Relaxed structures: C10H8Br2Cl2N2Pd

Hydrostatic pressure was applied to C10H8Br2Cl2N2Pd. The atoms and the lattice relaxed at each pressure.

C10H8Br2Cl2N2Pd (P-1), relaxed in r2SCAN+D3(BJ):
{"group": "P-1", "cell": {"a": 5.304, "b": 7.074, "c": 9.507, "alpha": 75.16, "beta": 86.18, "gamma": 84.8}, "sites": [["Br", "2i", 0.1875, 0.2853, 0.482], ["C", "2i", 0.2363, 0.7355, 0.828], ["C", "2i", 0.3652, 0.0476, 0.2905], ["C", "2i", 0.3995, 0.6717, 0.7273], ["C", "2i", 0.4015, 0.2152, 0.3343], ["C", "2i", 0.4613, 0.0071, 0.8098], ["Cl", "2i", 0.047, 0.7002, 0.1689], ["H", "2i", 0.0788, 0.6522, 0.8789], ["H", "2i", 0.211, 0.9568, 0.3343], ["H", "2i", 0.3672, 0.5383, 0.6982], ["H", "2i", 0.4776, 0.1403, 0.8433], ["N", "2i", 0.2639, 0.9023, 0.8664], ["Pd", "1a", 0, 0, 0]]}

C10H8Br2Cl2N2Pd (P-1), relaxed in r2SCAN+D3(BJ)-ATM:
{"group": "P-1", "cell": {"a": 5.386, "b": 7.034, "c": 9.559, "alpha": 75.04, "beta": 85.28, "gamma": 84.7}, "sites": [["Br", "2i", 0.1885, 0.2816, 0.4831], ["C", "2i", 0.233, 0.7392, 0.8241], ["C", "2i", 0.3666, 0.0463, 0.2893], ["C", "2i", 0.3959, 0.6762, 0.7231], ["C", "2i", 0.4037, 0.2121, 0.3357], ["C", "2i", 0.4599, 0.008, 0.811], ["Cl", "2i", 0.0498, 0.6991, 0.1684], ["H", "2i", 0.0749, 0.6566, 0.8733], ["H", "2i", 0.2115, 0.9566, 0.3309], ["H", "2i", 0.3626, 0.5443, 0.6917], ["H", "2i", 0.4769, 0.1399, 0.8465], ["N", "2i", 0.2619, 0.9042, 0.8652], ["Pd", "1a", 0, 0, 0]]}

C10H8Br2Cl2N2Pd (P-1), relaxed in HSE06+D3(BJ):
{"group": "P-1", "cell": {"a": 5.292, "b": 7.052, "c": 9.567, "alpha": 75.65, "beta": 85.5, "gamma": 85.13}, "sites": [["Br", "2i", 0.1865, 0.2862, 0.4823], ["C", "2i", 0.237, 0.7351, 0.8281], ["C", "2i", 0.3672, 0.0454, 0.2939], ["C", "2i", 0.4003, 0.6711, 0.7272], ["C", "2i", 0.4015, 0.2148, 0.3361], ["C", "2i", 0.4589, 0.0093, 0.8066], ["Cl", "2i", 0.0475, 0.7024, 0.1655], ["H", "2i", 0.0804, 0.6501, 0.8802], ["H", "2i", 0.2131, 0.9535, 0.3387], ["H", "2i", 0.3686, 0.536, 0.6994], ["H", "2i", 0.4751, 0.1437, 0.8391], ["N", "2i", 0.2632, 0.903, 0.8651], ["Pd", "1a", 0, 0, 0]]}

C10H8Br2Cl2N2Pd (P-1), at 0.5 GPa, relaxed in r2SCAN+D3(BJ):
{"group": "P-1", "cell": {"a": 5.223, "b": 7.02, "c": 9.356, "alpha": 75.09, "beta": 87.35, "gamma": 84.73}, "sites": [["Br", "2i", 0.184, 0.2852, 0.4849], ["C", "2i", 0.2402, 0.733, 0.8283], ["C", "2i", 0.3608, 0.0468, 0.2911], ["C", "2i", 0.3971, 0.2158, 0.3354], ["C", "2i", 0.404, 0.6692, 0.7269], ["C", "2i", 0.4652, 0.0079, 0.8102], ["Cl", "2i", 0.0461, 0.6959, 0.1699], ["H", "2i", 0.0823, 0.6487, 0.8795], ["H", "2i", 0.2067, 0.9544, 0.3355], ["H", "2i", 0.372, 0.5346, 0.6973], ["H", "2i", 0.4804, 0.1426, 0.8436], ["N", "2i", 0.2673, 0.9015, 0.8669], ["Pd", "1a", 0, 0, 0]]}

C10H8Br2Cl2N2Pd (P-1), at 0.5 GPa, relaxed in rVV10:
{"group": "P-1", "cell": {"a": 5.14, "b": 7.126, "c": 9.338, "alpha": 75.28, "beta": 88.43, "gamma": 85.27}, "sites": [["Br", "2i", 0.1797, 0.29, 0.4876], ["C", "2i", 0.2477, 0.7274, 0.8327], ["C", "2i", 0.3585, 0.0469, 0.2972], ["C", "2i", 0.3922, 0.2191, 0.3363], ["C", "2i", 0.4119, 0.6634, 0.7313], ["C", "2i", 0.4681, 0.0081, 0.8047], ["Cl", "2i", 0.0422, 0.6949, 0.1717], ["H", "2i", 0.0918, 0.641, 0.8874], ["H", "2i", 0.2064, 0.9524, 0.3459], ["H", "2i", 0.3819, 0.5263, 0.7056], ["H", "2i", 0.4815, 0.1449, 0.8342], ["N", "2i", 0.2718, 0.8992, 0.8667], ["Pd", "1a", 0, 0, 0]]}

C10H8Br2Cl2N2Pd (P-1), at 0.5 GPa, relaxed in r2SCAN+D3(BJ)-ATM:
{"group": "P-1", "cell": {"a": 5.244, "b": 7.029, "c": 9.387, "alpha": 75.14, "beta": 87.09, "gamma": 84.71}, "sites": [["Br", "2i", 0.1843, 0.2845, 0.4844], ["C", "2i", 0.2397, 0.7338, 0.8279], ["C", "2i", 0.3617, 0.0465, 0.2908], ["C", "2i", 0.3977, 0.2151, 0.3352], ["C", "2i", 0.4036, 0.6702, 0.7266], ["C", "2i", 0.4643, 0.008, 0.8103], ["Cl", "2i", 0.0463, 0.6966, 0.1695], ["H", "2i", 0.082, 0.6497, 0.8788], ["H", "2i", 0.2077, 0.9544, 0.3349], ["H", "2i", 0.3717, 0.5359, 0.6969], ["H", "2i", 0.4795, 0.1424, 0.8439], ["N", "2i", 0.2667, 0.9019, 0.8668], ["Pd", "1a", 0, 0, 0]]}

C10H8Br2Cl2N2Pd (P-1), at 0.5 GPa, relaxed in HSE06+D3(BJ):
{"group": "P-1", "cell": {"a": 5.215, "b": 6.995, "c": 9.379, "alpha": 75.58, "beta": 86.83, "gamma": 85.08}, "sites": [["Br", "2i", 0.1822, 0.2865, 0.4848], ["C", "2i", 0.2414, 0.7325, 0.8283], ["C", "2i", 0.3635, 0.044, 0.2946], ["C", "2i", 0.3968, 0.2154, 0.3371], ["C", "2i", 0.4055, 0.6683, 0.7268], ["C", "2i", 0.4618, 0.0106, 0.8067], ["Cl", "2i", 0.047, 0.6978, 0.1669], ["H", "2i", 0.0848, 0.6462, 0.8807], ["H", "2i", 0.21, 0.9503, 0.3401], ["H", "2i", 0.3749, 0.5317, 0.6986], ["H", "2i", 0.4763, 0.1468, 0.8391], ["N", "2i", 0.2662, 0.9025, 0.8654], ["Pd", "1a", 0, 0, 0]]}

C10H8Br2Cl2N2Pd (P-1), at 1 GPa, relaxed in r2SCAN+D3(BJ):
{"group": "P-1", "cell": {"a": 5.076, "b": 7.066, "c": 9.213, "alpha": 75.4, "beta": 89.22, "gamma": 85.21}, "sites": [["Br", "2i", 0.1828, 0.2908, 0.4844], ["C", "2i", 0.2462, 0.7273, 0.8342], ["C", "2i", 0.3588, 0.0477, 0.2942], ["C", "2i", 0.3934, 0.2201, 0.334], ["C", "2i", 0.4106, 0.6623, 0.7332], ["C", "2i", 0.4673, 0.0076, 0.8076], ["Cl", "2i", 0.0407, 0.6971, 0.1705], ["H", "2i", 0.0893, 0.6418, 0.8883], ["H", "2i", 0.2068, 0.9532, 0.3425], ["H", "2i", 0.3805, 0.5251, 0.7071], ["H", "2i", 0.4803, 0.1448, 0.8374], ["N", "2i", 0.2707, 0.8991, 0.8684], ["Pd", "1a", 0, 0, 0]]}

C10H8Br2Cl2N2Pd (P-1), at 1 GPa, relaxed in rVV10:
{"group": "P-1", "cell": {"a": 4.889, "b": 7.289, "c": 9.193, "alpha": 104.09, "beta": 91.37, "gamma": 93.45}, "sites": [["Br", "2i", 0.1809, 0.6977, 0.4834], ["C", "2i", 0.2577, 0.2805, 0.8453], ["C", "2i", 0.3611, 0.9495, 0.3047], ["C", "2i", 0.3892, 0.7724, 0.3326], ["C", "2i", 0.4226, 0.3472, 0.7458], ["C", "2i", 0.4669, 0.9939, 0.7973], ["Cl", "2i", 0.0314, 0.2985, 0.1717], ["H", "2i", 0.1052, 0.3676, 0.9067], ["H", "2i", 0.2138, 0.0459, 0.3614], ["H", "2i", 0.3978, 0.4879, 0.7293], ["H", "2i", 0.4758, 0.8543, 0.8184], ["N", "2i", 0.2751, 0.1047, 0.8686], ["Pd", "1a", 0, 0, 0]]}

C10H8Br2Cl2N2Pd (P-1), at 1 GPa, relaxed in r2SCAN+D3(BJ)-ATM:
{"group": "P-1", "cell": {"a": 5.097, "b": 7.072, "c": 9.243, "alpha": 75.42, "beta": 88.95, "gamma": 85.15}, "sites": [["Br", "2i", 0.1833, 0.29, 0.4841], ["C", "2i", 0.2456, 0.728, 0.8338], ["C", "2i", 0.3596, 0.0477, 0.2936], ["C", "2i", 0.3941, 0.2196, 0.3338], ["C", "2i", 0.4099, 0.6632, 0.7328], ["C", "2i", 0.4666, 0.0074, 0.8079], ["Cl", "2i", 0.0412, 0.6977, 0.1703], ["H", "2i", 0.0887, 0.6427, 0.8875], ["H", "2i", 0.2075, 0.9535, 0.3415], ["H", "2i", 0.3797, 0.5263, 0.7064], ["H", "2i", 0.4798, 0.1442, 0.8381], ["N", "2i", 0.2701, 0.8993, 0.8683], ["Pd", "1a", 0, 0, 0]]}

C10H8Br2Cl2N2Pd (P-1), at 1 GPa, relaxed in HSE06+D3(BJ):
{"group": "P-1", "cell": {"a": 5.064, "b": 7.045, "c": 9.231, "alpha": 75.78, "beta": 88.67, "gamma": 85.56}, "sites": [["Br", "2i", 0.1814, 0.292, 0.4847], ["C", "2i", 0.2464, 0.7272, 0.8339], ["C", "2i", 0.3612, 0.0458, 0.2976], ["C", "2i", 0.3933, 0.22, 0.3359], ["C", "2i", 0.4111, 0.6617, 0.7329], ["C", "2i", 0.4642, 0.0096, 0.8041], ["Cl", "2i", 0.0412, 0.699, 0.168], ["H", "2i", 0.0904, 0.6399, 0.8893], ["H", "2i", 0.2092, 0.9504, 0.347], ["H", "2i", 0.382, 0.5229, 0.7083], ["H", "2i", 0.4772, 0.1478, 0.833], ["N", "2i", 0.2693, 0.8999, 0.8668], ["Pd", "1a", 0, 0, 0]]}

C10H8Br2Cl2N2Pd (P-1), at 2 GPa, relaxed in r2SCAN+D3(BJ):
{"group": "P-1", "cell": {"a": 4.723, "b": 7.269, "c": 8.963, "alpha": 103.51, "beta": 94.05, "gamma": 92.87}, "sites": [["Br", "2i", 0.1877, 0.6911, 0.48], ["C", "2i", 0.2665, 0.286, 0.8543], ["C", "2i", 0.3646, 0.9464, 0.3052], ["C", "2i", 0.3885, 0.7667, 0.3286], ["C", "2i", 0.431, 0.3545, 0.7555], ["C", "2i", 0.4658, 0.9966, 0.7978], ["Cl", "2i", 0.0239, 0.2932, 0.1714], ["H", "2i", 0.1173, 0.3734, 0.9184], ["H", "2i", 0.222, 0.0439, 0.3654], ["H", "2i", 0.4101, 0.497, 0.7425], ["H", "2i", 0.4709, 0.8552, 0.8153], ["N", "2i", 0.278, 0.1078, 0.8727], ["Pd", "1a", 0, 0, 0]]}

C10H8Br2Cl2N2Pd (P-1), at 2 GPa, relaxed in rVV10:
{"group": "P-1", "cell": {"a": 4.626, "b": 7.419, "c": 9.027, "alpha": 104.0, "beta": 94.46, "gamma": 92.04}, "sites": [["Br", "2i", 0.1798, 0.6877, 0.48], ["C", "2i", 0.276, 0.2873, 0.8602], ["C", "2i", 0.3617, 0.946, 0.3126], ["C", "2i", 0.381, 0.7652, 0.3282], ["C", "2i", 0.4423, 0.3557, 0.7623], ["C", "2i", 0.4684, 0.9964, 0.7901], ["Cl", "2i", 0.0156, 0.2944, 0.1722], ["H", "2i", 0.1289, 0.3753, 0.9291], ["H", "2i", 0.221, 0.0437, 0.3779], ["H", "2i", 0.4253, 0.4991, 0.7557], ["H", "2i", 0.4701, 0.8547, 0.8018], ["N", "2i", 0.2825, 0.1082, 0.8716], ["Pd", "1a", 0, 0, 0]]}

C10H8Br2Cl2N2Pd (P-1), at 2 GPa, relaxed in r2SCAN+D3(BJ)-ATM:
{"group": "P-1", "cell": {"a": 4.756, "b": 7.264, "c": 8.982, "alpha": 103.45, "beta": 93.69, "gamma": 92.99}, "sites": [["Br", "2i", 0.1873, 0.6923, 0.4797], ["C", "2i", 0.2644, 0.2849, 0.8526], ["C", "2i", 0.3647, 0.9469, 0.304], ["C", "2i", 0.3893, 0.7677, 0.3287], ["C", "2i", 0.4291, 0.3531, 0.7538], ["C", "2i", 0.4649, 0.9961, 0.7986], ["Cl", "2i", 0.0256, 0.2933, 0.1711], ["H", "2i", 0.1148, 0.3721, 0.9158], ["H", "2i", 0.2218, 0.0443, 0.3633], ["H", "2i", 0.4078, 0.4953, 0.7398], ["H", "2i", 0.4705, 0.8551, 0.8172], ["N", "2i", 0.2769, 0.1072, 0.8724], ["Pd", "1a", 0, 0, 0]]}

C10H8Br2Cl2N2Pd (P-1), at 2 GPa, relaxed in HSE06+D3(BJ):
{"group": "P-1", "cell": {"a": 4.719, "b": 7.239, "c": 8.992, "alpha": 103.42, "beta": 93.05, "gamma": 92.56}, "sites": [["Br", "2i", 0.1826, 0.6914, 0.4796], ["C", "2i", 0.2648, 0.2841, 0.8527], ["C", "2i", 0.3657, 0.9495, 0.3084], ["C", "2i", 0.3873, 0.7684, 0.3305], ["C", "2i", 0.4308, 0.3529, 0.7542], ["C", "2i", 0.4618, 0.9932, 0.7936], ["Cl", "2i", 0.0245, 0.2927, 0.1694], ["H", "2i", 0.1159, 0.3729, 0.918], ["H", "2i", 0.2222, 0.0478, 0.3693], ["H", "2i", 0.4108, 0.4965, 0.7422], ["H", "2i", 0.4671, 0.8512, 0.811], ["N", "2i", 0.2757, 0.1057, 0.8704], ["Pd", "1a", 0, 0, 0]]}
